SnPbGe2 (P-4m2)

SnPbGe2 was modelled from SnSiGe2 (P-4m2; itself made from SiGe by substitution) by replacing Si by Pb.

PBEsol: plane-wave DFT (GPAW), gave the structure
SevenNet-0: machine-learned potential, relaxed for itself

Computing times, on virtual CPUs of a shared server
Method | k-points | One run
PBEsol (GPAW) | 9×9×6 | 65 s on 2 CPUs
rSCAN (GPAW) | 9×9×6 | 1.8 min on 4 CPUs
HSE06 (VASP) | 5×5×4 | not given
SevenNet-0 | n/a | under 1 s on 1 CPU
One run is the wall time to compute the 4-atom cell from scratch, at fixed geometry with those k-points, plus any analysis of its bands, orbitals and charges, which differs between methods.

The density of states is a broadened average over interpolated bands, and can be 20% or more from the value at the Fermi level itself.

The crystal is tetragonal (P-4m2). Its primitive cell in fractional coordinates:
a, b, c = 4.387, 4.387, 6.218 Å; α, β, γ = 90°, 90°, 90°
Pb 0 0 0
Ge 0.5 0 0.2573
Ge 0 0.5 0.7427
Sn 0.5 0.5 0.5

At 0 K, SevenNet-0 finds no imaginary vibration in a supercell of 32 atoms. In PBEsol it is unstable against its elements.

Property | Method and value
Formation energy (eV/atom) | PBEsol gives 0.149, SevenNet-0 gives 0.145
Volume per atom (Å³) | PBEsol gives 29.91, SevenNet-0 gives 31.98
Bulk modulus (GPa) | SevenNet-0 gives 43
Density of states at E_F (states/eV per atom) | PBEsol gives 0.11

It has no band gap in PBEsol.